Relaxed structures: GeBi2Sb2Te7

A uniaxial stress strained GeBi2Sb2Te7 along [11-20]. Positive strain is tensile. Indices refer to the conventional cell of the ordered crystal (P-3m1). The atoms and the rest of the lattice relaxed, so that the only stress is the imposed one.

GeBi2Sb2Te7 (P-3m1), relaxed in rev-vdW-DF2 (VASP):
{"group": "P-3m1", "cell": {"a": 4.346, "c": 23.826}, "sites": [["Bi", "2d", "1/3", "2/3", 0.413], ["Ge", "1a", 0, 0, 0], ["Sb", "2d", "1/3", "2/3", 0.1533], ["Te", "1b", 0, 0, 0.5], ["Te", "2c", 0, 0, 0.2247], ["Te", "2d", "1/3", "2/3", 0.6618], ["Te", "2d", "1/3", "2/3", 0.93]]}

GeBi2Sb2Te7 (P-3m1), relaxed in LDA (CP2K):
{"group": "P-3m1", "cell": {"a": 4.295, "c": 23.313}, "sites": [["Bi", "2d", "1/3", "2/3", 0.4127], ["Ge", "1a", 0, 0, 0], ["Sb", "2d", "1/3", "2/3", 0.1539], ["Te", "1b", 0, 0, 0.5], ["Te", "2c", 0, 0, 0.2262], ["Te", "2d", "1/3", "2/3", 0.6628], ["Te", "2d", "1/3", "2/3", 0.9301]]}

GeBi2Sb2Te7 (P-3m1), -0.75% uniaxial strain along [11-20], relaxed in rev-vdW-DF2 (VASP):
{"group": "C2/m", "cell": {"a": 7.54, "b": 4.311, "c": 23.91, "beta": 90.28}, "sites": [["Bi", "4i", 0.1667, 0.5, 0.413], ["Ge", "2a", 0, 0, 0], ["Sb", "4i", 0.1667, 0.5, 0.1532], ["Te", "2c", 0, 0, 0.5], ["Te", "4i", 0.0002, 0, 0.2246], ["Te", "4i", 0.1665, 0.5, 0.93], ["Te", "4i", 0.1666, 0.5, 0.6617]]}

GeBi2Sb2Te7 (P-3m1), -0.75% uniaxial strain along [11-20], relaxed in LDA (CP2K):
{"group": "C2/m", "cell": {"a": 7.453, "b": 4.264, "c": 23.384, "beta": 90.24}, "sites": [["Bi", "4i", 0.1666, 0.5, 0.4128], ["Ge", "2a", 0, 0, 0], ["Sb", "4i", 0.1667, 0.5, 0.1538], ["Te", "2c", 0, 0, 0.5], ["Te", "4i", 0.0002, 0, 0.226], ["Te", "4i", 0.1665, 0.5, 0.9302], ["Te", "4i", 0.1666, 0.5, 0.6628]]}

GeBi2Sb2Te7 (P-3m1), -1.5% uniaxial strain along [11-20], relaxed in rev-vdW-DF2 (VASP):
{"group": "C2/m", "cell": {"a": 7.552, "b": 4.278, "c": 23.99, "beta": 90.54}, "sites": [["Bi", "4i", 0.1668, 0.5, 0.4131], ["Ge", "2a", 0, 0, 0], ["Sb", "4i", 0.1668, 0.5, 0.1531], ["Te", "2c", 0, 0, 0.5], ["Te", "4i", 0.0005, 0, 0.2244], ["Te", "4i", 0.1663, 0.5, 0.9301], ["Te", "4i", 0.1666, 0.5, 0.6616]]}

GeBi2Sb2Te7 (P-3m1), -1.5% uniaxial strain along [11-20], relaxed in LDA (CP2K):
{"group": "C2/m", "cell": {"a": 7.466, "b": 4.231, "c": 23.458, "beta": 90.49}, "sites": [["Bi", "4i", 0.1667, 0.5, 0.4128], ["Ge", "2a", 0, 0, 0], ["Sb", "4i", 0.1668, 0.5, 0.1537], ["Te", "2c", 0, 0, 0.5], ["Te", "4i", 0.0004, 0, 0.2259], ["Te", "4i", 0.1664, 0.5, 0.9303], ["Te", "4i", 0.1666, 0.5, 0.6627]]}

GeBi2Sb2Te7 (P-3m1), -2.25% uniaxial strain along [11-20], relaxed in rev-vdW-DF2 (VASP):
{"group": "C2/m", "cell": {"a": 7.564, "b": 4.246, "c": 24.071, "beta": 90.8}, "sites": [["Bi", "4i", 0.1669, 0.5, 0.4131], ["Ge", "2a", 0, 0, 0], ["Sb", "4i", 0.1668, 0.5, 0.153], ["Te", "2c", 0, 0, 0.5], ["Te", "4i", 0.0008, 0, 0.2243], ["Te", "4i", 0.1662, 0.5, 0.9302], ["Te", "4i", 0.1666, 0.5, 0.6615]]}

GeBi2Sb2Te7 (P-3m1), -2.25% uniaxial strain along [11-20], relaxed in LDA (CP2K):
{"group": "C2/m", "cell": {"a": 7.475, "b": 4.199, "c": 23.54, "beta": 90.76}, "sites": [["Bi", "4i", 0.167, 0.5, 0.4129], ["Ge", "2a", 0, 0, 0], ["Sb", "4i", 0.1669, 0.5, 0.1536], ["Te", "2c", 0, 0, 0.5], ["Te", "4i", 0.0008, 0, 0.2258], ["Te", "4i", 0.1661, 0.5, 0.9303], ["Te", "4i", 0.1666, 0.5, 0.6626]]}

GeBi2Sb2Te7 (P-3m1), -2.25% uniaxial strain along [11-20], other dimensions held, relaxed in rev-vdW-DF2 (VASP):
{"group": "C2/m", "cell": {"a": 7.523, "b": 4.246, "c": 23.821, "beta": 90.0}, "sites": [["Bi", "4i", 0.1683, 0.5, 0.5874], ["Ge", "2a", 0, 0, 0], ["Sb", "4i", 0.1637, 0.5, 0.8463], ["Te", "2c", 0, 0, 0.5], ["Te", "4i", 0.004, 0, 0.2257], ["Te", "4i", 0.1632, 0.5, 0.3372], ["Te", "4i", 0.1674, 0.5, 0.0701]]}

GeBi2Sb2Te7 (P-3m1), -2.25% uniaxial strain along [11-20], other dimensions held, relaxed in LDA (CP2K):
{"group": "C2/m", "cell": {"a": 7.44, "b": 4.199, "c": 23.306, "beta": 90.0}, "sites": [["Bi", "4i", 0.168, 0.5, 0.5876], ["Ge", "2a", 0, 0, 0], ["Sb", "4i", 0.1644, 0.5, 0.8459], ["Te", "2c", 0, 0, 0.5], ["Te", "4i", 0.0033, 0, 0.2269], ["Te", "4i", 0.1636, 0.5, 0.3362], ["Te", "4i", 0.1671, 0.5, 0.0699]]}
